Relaxed structures: In3Ga2AlSb6

In In3Ga2AlSb6, one Ga atom in 4 was replaced by B, Cd or Sn. All runs used one cell of 24 atoms, in which the atoms and the lattice relaxed.

B substituting for Ga in In3Ga2AlSb6 (P-4m2), 1 in 4, relaxed in r2SCAN:
24
Lattice="-4.4333 4.4327 0 -4.4333 -4.4327 0 4.4333 0 18.9004" pbc="T T T"
Sb -4.433 -2.189 1.438
Sb -4.433 2.189 1.438
In -2.217 -2.216 3.159
In -2.217 2.216 3.159
Sb -6.678 0 4.876
Sb -2.189 0 4.876
Ga -4.433 0 6.314
Ga 0 0 6.427
Sb -4.433 -2.164 7.866
Sb -4.433 2.164 7.866
In -2.217 -2.216 9.584
In -2.217 2.216 9.584
Sb -1.988 0 11.3
Sb 1.988 0 11.3
Ga -4.433 0 12.594
B 0 0 12.598
Sb 0 -1.99 13.893
Sb 0 1.99 13.893
In -2.217 -2.216 15.607
In -2.217 2.216 15.607
Sb -2.264 0 17.33
Sb 2.264 0 17.33
Al 0 0 18.784
Al -4.433 0 18.884

B substituting for Ga in In3Ga2AlSb6 (P-4m2), 1 in 4, relaxed in PBEsol:
24
Lattice="-4.4184 4.4141 0 -4.4184 -4.4141 0 4.4184 0 18.7788" pbc="T T T"
Sb -4.418 -2.173 1.429
Sb -4.418 2.173 1.429
In -2.209 -2.207 3.139
In -2.209 2.207 3.139
Sb -6.662 0 4.85
Sb -2.175 0 4.85
Ga -4.418 0 6.269
Ga 0 0 6.402
Sb -4.418 -2.148 7.826
Sb -4.418 2.148 7.826
In -2.209 -2.207 9.533
In -2.209 2.207 9.533
Sb -1.971 0 11.24
Sb 1.971 0 11.24
Ga -4.418 0 12.513
B 0 0 12.515
Sb 0 -1.971 13.791
Sb 0 1.971 13.791
In -2.209 -2.207 15.493
In -2.209 2.207 15.493
Sb -2.264 0 17.207
Sb 2.264 0 17.207
Al 0 0 18.644
Al -4.418 0 18.767

Cd substituting for Ga in In3Ga2AlSb6 (P-4m2), 1 in 4, relaxed in r2SCAN:
24
Lattice="-4.4667 4.5065 0 -4.4667 -4.5065 0 4.4667 0 19.3254" pbc="T T T"
Al 0 0 0.01
Al -4.467 0 0.057
Sb -4.467 -2.265 1.519
Sb -4.467 2.265 1.519
In -2.233 -2.253 3.229
In -2.233 2.253 3.229
Sb -6.687 0 4.92
Sb -2.246 0 4.92
Ga -4.467 0 6.44
Ga 0 0 6.386
Sb -4.467 -2.28 7.886
Sb -4.467 2.28 7.886
In -2.233 -2.253 9.624
In -2.233 2.253 9.624
Sb -2.327 0 11.299
Sb 2.327 0 11.299
Ga -4.467 0 12.934
Cd 0 0 12.886
Sb 0 -2.317 14.436
Sb 0 2.317 14.436
In -2.233 -2.253 16.155
In -2.233 2.253 16.155
Sb -2.211 0 17.865
Sb 2.211 0 17.865

Cd substituting for Ga in In3Ga2AlSb6 (P-4m2), 1 in 4, relaxed in PBEsol:
24
Lattice="-4.4434 4.4866 0 -4.4434 -4.4866 0 4.4434 0 19.2101" pbc="T T T"
Al 0 0 0.006
Al -4.443 0 0.058
Sb -4.443 -2.257 1.512
Sb -4.443 2.257 1.512
In -2.222 -2.243 3.213
In -2.222 2.243 3.213
Sb -6.651 0 4.893
Sb -2.236 0 4.893
Ga -4.443 0 6.408
Ga 0 0 6.35
Sb -4.443 -2.271 7.845
Sb -4.443 2.271 7.845
In -2.222 -2.243 9.572
In -2.222 2.243 9.572
Sb -2.308 0 11.238
Sb 2.308 0 11.238
Cd 0 0 12.803
Ga -4.443 0 12.856
Sb 0 -2.297 14.34
Sb 0 2.297 14.34
In -2.222 -2.243 16.053
In -2.222 2.243 16.053
Sb -2.198 0 17.749
Sb 2.198 0 17.749

Sn substituting for Ga in In3Ga2AlSb6 (P-4m2), 1 in 4, relaxed in r2SCAN:
24
Lattice="-4.5503 4.5345 0 -4.5503 -4.5345 0 4.5503 0 19.1759" pbc="T T T"
Al 0 0 0.028
Al -4.55 0 0.064
Sb -4.55 -2.277 1.513
Sb -4.55 2.277 1.513
In -2.275 -2.267 3.203
In -2.275 2.267 3.203
Sb -6.813 0 4.892
Sb -2.287 0 4.892
Ga 0 0 6.327
Ga -4.55 0 6.374
Sb -4.55 -2.29 7.826
Sb -4.55 2.29 7.826
In -2.275 -2.267 9.495
In -2.275 2.267 9.495
Sb -2.416 0 11.19
Sb 2.416 0 11.19
Ga -4.55 0 12.787
Sn 0 0 12.751
Sb 0 -2.379 14.371
Sb 0 2.379 14.371
In -2.275 -2.267 16.062
In -2.275 2.267 16.062
Sb -2.258 0 17.749
Sb 2.258 0 17.749

Sn substituting for Ga in In3Ga2AlSb6 (P-4m2), 1 in 4, relaxed in PBEsol:
24
Lattice="-4.5296 4.5148 0 -4.5296 -4.5148 0 4.5296 0 19.0599" pbc="T T T"
Al 0 0 0.027
Al -4.53 0 0.066
Sb -4.53 -2.268 1.507
Sb -4.53 2.268 1.507
In -2.265 -2.257 3.186
In -2.265 2.257 3.186
Sb -6.781 0 4.864
Sb -2.278 0 4.864
Ga -4.53 0 6.337
Ga 0 0 6.288
Sb -4.53 -2.279 7.777
Sb -4.53 2.279 7.777
In -2.265 -2.257 9.435
In -2.265 2.257 9.435
Sb -2.403 0 11.119
Sb 2.403 0 11.119
Ga -4.53 0 12.711
Sn 0 0 12.671
Sb 0 -2.365 14.285
Sb 0 2.365 14.285
In -2.265 -2.257 15.966
In -2.265 2.257 15.966
Sb -2.248 0 17.64
Sb 2.248 0 17.64
